Relaxed structures: InAlO3

One point defect at a time was put into InAlO3: Al vacancy; Al-on-In antisite; F interstitial. The perfect cell has 40 atoms. Its lattice was held, and the atoms relaxed.

A neutral Al-on-In antisite in InAlO3 (R3c), 40-atom cell, relaxed in PBE (VASP):
{"group": "R3", "cell": {"a": 10.398, "c": 13.516}, "sites": [["Al", "3a", 0, 0, 0.1489], ["Al", "3a", 0, 0, 0.6485], ["Al", "3a", 0, 0, 0.8518], ["Al", "9b", 0.0071, 0.5032, 0.6469], ["Al", "9b", 0.1696, 0.3396, 0.4832], ["In", "3a", 0, 0, 0.3693], ["In", "9b", 0.0004, 0.5, 0.8682], ["In", "9b", 0.1668, 0.3354, 0.7026], ["O", "9b", 0.0307, 0.6711, 0.0766], ["O", "9b", 0.0332, 0.3589, 0.5789], ["O", "9b", 0.0332, 0.8585, 0.5789], ["O", "9b", 0.0343, 0.1731, 0.0796], ["O", "9b", 0.1361, 0.4667, 0.078], ["O", "9b", 0.1521, 0.0219, 0.7493], ["O", "9b", 0.1592, 0.6699, 0.5741], ["O", "9b", 0.1651, 0.1342, 0.2442]]}

A neutral F interstitial in InAlO3 (R3c), 40-atom cell, spin-polarized, relaxed in PBE (VASP):
{"group": "R3", "cell": {"a": 10.398, "c": 13.516}, "sites": [["Al", "3a", 0, 0, 0.1445], ["Al", "3a", 0, 0, 0.6479], ["Al", "9b", 0.0009, 0.4974, 0.6482], ["Al", "9b", 0.1671, 0.8317, 0.4835], ["F", "3a", 0, 0, 0.504], ["In", "3a", 0, 0, 0.3552], ["In", "3a", 0, 0, 0.8693], ["In", "9b", 0.1649, 0.3336, 0.2017], ["In", "9b", 0.1661, 0.8304, 0.7088], ["O", "9b", 0.033, 0.1704, 0.0755], ["O", "9b", 0.0337, 0.8423, 0.591], ["O", "9b", 0.0353, 0.3609, 0.5754], ["O", "9b", 0.0396, 0.6755, 0.0796], ["O", "9b", 0.1289, 0.4613, 0.0715], ["O", "9b", 0.1382, 0.6676, 0.5768], ["O", "9b", 0.1605, 0.0277, 0.7448], ["O", "9b", 0.1641, 0.1329, 0.2395]]}
